Relaxed structures: LaLi2Au3

In LaLi2Au3, every La atom was replaced by Ce, Gd or Er. Each began in the structure of LaLi2Au3, and the atoms and the lattice relaxed within its symmetry.

LaLi2Au3 (P4/mmm), relaxed in PBEsol (VASP):
{"group": "P4/mmm", "cell": {"a": 3.328, "c": 9.862}, "sites": [["Au", "1d", 0.5, 0.5, 0.5], ["Au", "2h", 0.5, 0.5, 0.2149], ["La", "1a", 0, 0, 0], ["Li", "2g", 0, 0, 0.3587]]}

LaLi2Au3 (P4/mmm), relaxed in PBEsol+U (our DFT code):
{"group": "P4/mmm", "cell": {"a": 3.329, "c": 9.872}, "sites": [["Au", "1d", 0.5, 0.5, 0.5], ["Au", "2h", 0.5, 0.5, 0.215], ["La", "1a", 0, 0, 0], ["Li", "2g", 0, 0, 0.3588]]}

LaLi2Au3 (P4/mmm), relaxed in MS-B86bl (VASP):
{"group": "P4/mmm", "cell": {"a": 3.383, "c": 9.837}, "sites": [["Au", "1d", 0.5, 0.5, 0.5], ["Au", "2h", 0.5, 0.5, 0.2144], ["La", "1a", 0, 0, 0], ["Li", "2g", 0, 0, 0.3551]]}

CeLi2Au3 (P4/mmm), relaxed in PBEsol+U (our DFT code):
{"group": "P4/mmm", "cell": {"a": 3.214, "c": 9.947}, "sites": [["Au", "1d", 0.5, 0.5, 0.5], ["Au", "2h", 0.5, 0.5, 0.2116], ["Ce", "1a", 0, 0, 0], ["Li", "2g", 0, 0, 0.3576]]}

CeLi2Au3 (P4/mmm), relaxed in r2SCAN (VASP):
{"group": "P4/mmm", "cell": {"a": 3.268, "c": 9.949}, "sites": [["Au", "1d", 0.5, 0.5, 0.5], ["Au", "2h", 0.5, 0.5, 0.2119], ["Ce", "1a", 0, 0, 0], ["Li", "2g", 0, 0, 0.3575]]}

CeLi2Au3 (P4/mmm), relaxed in MS-B86bl (VASP):
{"group": "P4/mmm", "cell": {"a": 3.259, "c": 9.887}, "sites": [["Au", "1d", 0.5, 0.5, 0.5], ["Au", "2h", 0.5, 0.5, 0.2106], ["Ce", "1a", 0, 0, 0], ["Li", "2g", 0, 0, 0.3558]]}

GdLi2Au3 (P4/mmm), spin-polarized, relaxed in PBEsol+U (our DFT code):
{"group": "P4/mmm", "cell": {"a": 3.299, "c": 9.651}, "sites": [["Au", "1d", 0.5, 0.5, 0.5], ["Au", "2h", 0.5, 0.5, 0.2056], ["Gd", "1a", 0, 0, 0], ["Li", "2g", 0, 0, 0.3552]]}

ErLi2Au3 (P4/mmm), spin-polarized, not the ground state, relaxed in r2SCAN (VASP):
{"group": "P4/mmm", "cell": {"a": 3.341, "c": 9.596}, "sites": [["Au", "1d", 0.5, 0.5, 0.5], ["Au", "2h", 0.5, 0.5, 0.2008], ["Er", "1a", 0, 0, 0], ["Li", "2g", 0, 0, 0.3549]]}

ErLi2Au3 (P4/mmm), held on the lattice of LaLi2Au3, spin-polarized, relaxed in PBEsol (VASP):
{"group": "P4/mmm", "cell": {"a": 3.328, "c": 9.861}, "sites": [["Au", "1d", 0.5, 0.5, 0.5], ["Au", "2h", 0.5, 0.5, 0.2009], ["Er", "1a", 0, 0, 0], ["Li", "2g", 0, 0, 0.3543]]}

ErLi2Au3 (P4/mmm), held on the lattice of LaLi2Au3, spin-polarized, relaxed in r2SCAN (VASP):
{"group": "P4/mmm", "cell": {"a": 3.404, "c": 9.864}, "sites": [["Au", "1d", 0.5, 0.5, 0.5], ["Au", "2h", 0.5, 0.5, 0.1978], ["Er", "1a", 0, 0, 0], ["Li", "2g", 0, 0, 0.3533]]}
